Relaxed structures: ZrW2MoSe3S5

A uniaxial stress strained ZrW2MoSe3S5 along [100]. Positive strain is tensile. Indices refer to the conventional cell of the ordered crystal (Pm). The atoms and the rest of the lattice relaxed, so that the only stress is the imposed one.

ZrW2MoSe3S5 (Pm), -0.5% uniaxial strain along [100], relaxed in r2SCAN+D3(BJ) (VASP):
{"group": "Pm", "cell": {"a": 5.725, "b": 3.298, "c": 12.623, "beta": 90.05}, "sites": [["Mo", "1b", 0.8346, 0.5, 0.0026], ["S", "1a", 0.3373, 0, 0.6276], ["S", "1a", 0.6709, 0, 0.8829], ["S", "1a", 0.6729, 0, 0.1239], ["S", "1b", 0.173, 0.5, 0.1205], ["S", "1b", 0.8144, 0.5, 0.3813], ["Se", "1a", 0.3372, 0, 0.3551], ["Se", "1b", 0.1734, 0.5, 0.8705], ["Se", "1b", 0.8138, 0.5, 0.6334], ["W", "1a", 0.3446, 0, 0.0032], ["W", "1a", 0.6504, 0, 0.4992], ["Zr", "1b", 0.1775, 0.5, 0.4998]]}

ZrW2MoSe3S5 (Pm), -0.5% uniaxial strain along [100], relaxed in rev-vdW-DF2 (VASP):
{"group": "Pm", "cell": {"a": 5.715, "b": 3.294, "c": 12.627, "beta": 90.02}, "sites": [["Mo", "1b", 0.1648, 0.5, 0.0026], ["S", "1a", 0.3266, 0, 0.1251], ["S", "1a", 0.3281, 0, 0.8817], ["S", "1a", 0.6635, 0, 0.6289], ["S", "1b", 0.1852, 0.5, 0.3798], ["S", "1b", 0.8274, 0.5, 0.1217], ["Se", "1a", 0.6633, 0, 0.3535], ["Se", "1b", 0.187, 0.5, 0.6354], ["Se", "1b", 0.8262, 0.5, 0.8686], ["W", "1a", 0.3479, 0, 0.499], ["W", "1a", 0.6554, 0, 0.0032], ["Zr", "1b", 0.8247, 0.5, 0.5004]]}

ZrW2MoSe3S5 (Pm), +0.5% uniaxial strain along [100], relaxed in r2SCAN+D3(BJ) (VASP):
{"group": "Pm", "cell": {"a": 5.782, "b": 3.29, "c": 12.606, "beta": 90.06}, "sites": [["Mo", "1b", 0.8336, 0.5, 0.0026], ["S", "1a", 0.3393, 0, 0.6274], ["S", "1a", 0.6694, 0, 0.883], ["S", "1a", 0.6716, 0, 0.1238], ["S", "1b", 0.1719, 0.5, 0.1203], ["S", "1b", 0.8156, 0.5, 0.3815], ["Se", "1a", 0.339, 0, 0.3553], ["Se", "1b", 0.1721, 0.5, 0.8706], ["Se", "1b", 0.8151, 0.5, 0.6333], ["W", "1a", 0.3442, 0, 0.0032], ["W", "1a", 0.6504, 0, 0.4992], ["Zr", "1b", 0.178, 0.5, 0.4998]]}

ZrW2MoSe3S5 (Pm), +0.5% uniaxial strain along [100], relaxed in rev-vdW-DF2 (VASP):
{"group": "Pm", "cell": {"a": 5.772, "b": 3.285, "c": 12.61, "beta": 90.0}, "sites": [["Mo", "1b", 0.8343, 0.5, 0.0025], ["S", "1a", 0.3384, 0, 0.6288], ["S", "1a", 0.6703, 0, 0.8817], ["S", "1a", 0.6721, 0, 0.1249], ["S", "1b", 0.1715, 0.5, 0.1215], ["S", "1b", 0.8159, 0.5, 0.38], ["Se", "1a", 0.3386, 0, 0.3537], ["Se", "1b", 0.1725, 0.5, 0.8688], ["Se", "1b", 0.8144, 0.5, 0.6353], ["W", "1a", 0.3443, 0, 0.0032], ["W", "1a", 0.6521, 0, 0.499], ["Zr", "1b", 0.1757, 0.5, 0.5005]]}

ZrW2MoSe3S5 (Pm), +1% uniaxial strain along [100], relaxed in r2SCAN+D3(BJ) (VASP):
{"group": "Pm", "cell": {"a": 5.811, "b": 3.286, "c": 12.596, "beta": 90.07}, "sites": [["Mo", "1b", 0.833, 0.5, 0.0026], ["S", "1a", 0.3403, 0, 0.6273], ["S", "1a", 0.6685, 0, 0.883], ["S", "1a", 0.6708, 0, 0.1237], ["S", "1b", 0.1712, 0.5, 0.1202], ["S", "1b", 0.8162, 0.5, 0.3815], ["Se", "1a", 0.34, 0, 0.3554], ["Se", "1b", 0.1715, 0.5, 0.8707], ["Se", "1b", 0.8157, 0.5, 0.6332], ["W", "1a", 0.3439, 0, 0.0032], ["W", "1a", 0.6506, 0, 0.4993], ["Zr", "1b", 0.1783, 0.5, 0.4998]]}

ZrW2MoSe3S5 (Pm), +1% uniaxial strain along [100], relaxed in rev-vdW-DF2 (VASP):
{"group": "Pm", "cell": {"a": 5.801, "b": 3.281, "c": 12.601, "beta": 90.01}, "sites": [["Mo", "1b", 0.8338, 0.5, 0.0025], ["S", "1a", 0.3394, 0, 0.6287], ["S", "1a", 0.6695, 0, 0.8818], ["S", "1a", 0.6714, 0, 0.1248], ["S", "1b", 0.1709, 0.5, 0.1214], ["S", "1b", 0.8165, 0.5, 0.3801], ["Se", "1a", 0.3395, 0, 0.3537], ["Se", "1b", 0.1718, 0.5, 0.8689], ["Se", "1b", 0.815, 0.5, 0.6353], ["W", "1a", 0.3441, 0, 0.0032], ["W", "1a", 0.6523, 0, 0.4991], ["Zr", "1b", 0.1758, 0.5, 0.5005]]}

ZrW2MoSe3S5 (Pm), +1% uniaxial strain along [100], other dimensions held, relaxed in r2SCAN+D3(BJ) (VASP):
{"group": "Pm", "cell": {"a": 5.811, "b": 3.294, "c": 12.614, "beta": 90.05}, "sites": [["Mo", "1b", 0.8332, 0.5, 0.0025], ["S", "1a", 0.3398, 0, 0.6271], ["S", "1a", 0.669, 0, 0.8832], ["S", "1a", 0.6711, 0, 0.1235], ["S", "1b", 0.1716, 0.5, 0.1199], ["S", "1b", 0.8158, 0.5, 0.3819], ["Se", "1a", 0.3398, 0, 0.3557], ["Se", "1b", 0.1719, 0.5, 0.8709], ["Se", "1b", 0.8152, 0.5, 0.633], ["W", "1a", 0.3441, 0, 0.0031], ["W", "1a", 0.6504, 0, 0.4994], ["Zr", "1b", 0.1782, 0.5, 0.4998]]}

ZrW2MoSe3S5 (Pm), +1% uniaxial strain along [100], other dimensions held, relaxed in rev-vdW-DF2 (VASP):
{"group": "Pm", "cell": {"a": 5.801, "b": 3.289, "c": 12.618, "beta": 90.0}, "sites": [["Mo", "1b", 0.1658, 0.5, 0.0026], ["S", "1a", 0.3282, 0, 0.1247], ["S", "1a", 0.3298, 0, 0.8821], ["S", "1a", 0.6613, 0, 0.6283], ["S", "1b", 0.1841, 0.5, 0.3804], ["S", "1b", 0.8286, 0.5, 0.1212], ["Se", "1a", 0.6609, 0, 0.354], ["Se", "1b", 0.1857, 0.5, 0.635], ["Se", "1b", 0.8275, 0.5, 0.8692], ["W", "1a", 0.3481, 0, 0.499], ["W", "1a", 0.6555, 0, 0.0032], ["Zr", "1b", 0.8245, 0.5, 0.5004]]}
